Computed properties of Pd3Pt3Cu4 (P2/c)

This crystal was modelled from Pd3Ag2 (R-3m) by replacing Ag by Cu, then making a 2 + 2 superlattice of Pd and Pt (11-20) planes ({110} on the underlying cubic axes).

r2SCAN: meta-GGA DFT (our DFT code), gave the structure
HSE06: hybrid DFT (our DFT code), relaxed for itself
PBEsol: plane-wave DFT (our DFT code), relaxed for itself
MACE-MPA-0: machine-learned potential, relaxed for itself

Computing times, on virtual CPUs of a shared AMD EPYC server
Method | k-points | One run
r2SCAN (our DFT code) | 7×6×3 | 1.8 min on 2 CPUs
r2SCAN (VASP) | 7×6×3 | not given
PBEsol (our DFT code) | 7×6×3 | 2.2 min on 2 CPUs
rMS-RPBEl (VASP) | 7×6×3 | not given
r2SCAN+D3(BJ)-ATM (our DFT code) | 7×6×3 | 61 s on 2 CPUs
HSE06 (our DFT code) | 7×6×3 | 1.7 min on 16 CPUs
HISS (our DFT code) | 7×6×3 | 83 s on 16 CPUs
MACE-MPA-0 | n/a | under 1 s on 1 CPU
One run is the wall time to compute the 20-atom cell from scratch, at fixed geometry with those k-points, plus any analysis of its bands, orbitals and charges, which differs between methods.

HSE06 tends to make a metal's bands too wide and its moments too large, so a GGA is often nearer to measurement. The density of states is a broadened average over interpolated bands, and can be 20% or more from the value at the Fermi level itself. A review of the runs doubts the density of states from r2SCAN (our DFT code), as the k-mesh, or the interpolation on it, may be too coarse.

{"space_group": "P2/c (No. 13)", "abc_angstrom": [10.975, 5.427, 4.688], "angles": [90, 98.26, 90], "sites": [["Pt", "2e", 0, 0.3764, 0.25], ["Pd", "2e", 0, 0.125, 0.75], ["Pt", "4g", 0.2173, 0.6238, 0.1526], ["Pd", "4g", 0.2172, 0.1248, 0.1556], ["Cu", "4g", 0.4109, 0.3745, 0.0508], ["Cu", "4g", 0.4108, 0.1251, 0.5554]]}

At 0 K, PBEsol finds no imaginary vibration at the zone centre.

Property | r2SCAN | HSE06 | PBEsol | MACE-MPA-0
Formation energy (eV/atom) | −0.057 | −0.092 | −0.047 | −0.052
Volume per atom (Å³) | 13.82 | 13.93 | 13.56 | 14.30
Bulk modulus (GPa) | n/a | n/a | 214 | 173
Density of states within 0.4 eV of E_F (states/eV per atom) | 0.78 | 0.56 | 0.84 | n/a
Shear modulus (GPa) | n/a | n/a | 74 | 60
Debye temperature from elasticity (K) | n/a | n/a | 320 | 291

It has no band gap in r2SCAN, and the states at the Fermi level are mainly Pt d and Pd d. It has none in HSE06 or HISS either.